Relaxed structures: Mo2SSe3

In Mo2SSe3, every Mo atom was replaced by V, Sn or W. Each began in the structure of Mo2SSe3, and the atoms and the lattice relaxed within its symmetry.

Sn2SSe3 (P3m1), relaxed in PBE+D3(BJ) (VASP):
{"group": "P3m1", "cell": {"a": 3.779, "c": 11.5}, "sites": [["S", "1b", "1/3", "2/3", 0.389], ["Se", "1b", "1/3", "2/3", 0.0967], ["Se", "1c", "2/3", "1/3", 0.6036], ["Se", "1c", "2/3", "1/3", 0.9066], ["Sn", "1b", "1/3", "2/3", 0.7512], ["Sn", "1c", "2/3", "1/3", 0.2528]]}

Sn2SSe3 (P3m1), held on the lattice of Mo2SSe3, relaxed in PBE+D3(BJ) (VASP):
{"group": "P3m1", "cell": {"a": 3.245, "c": 12.575}, "sites": [["S", "1b", "1/3", "2/3", 0.3979], ["Se", "1b", "1/3", "2/3", 0.0864], ["Se", "1c", "2/3", "1/3", 0.5825], ["Se", "1c", "2/3", "1/3", 0.9251], ["Sn", "1b", "1/3", "2/3", 0.7462], ["Sn", "1c", "2/3", "1/3", 0.2619]]}
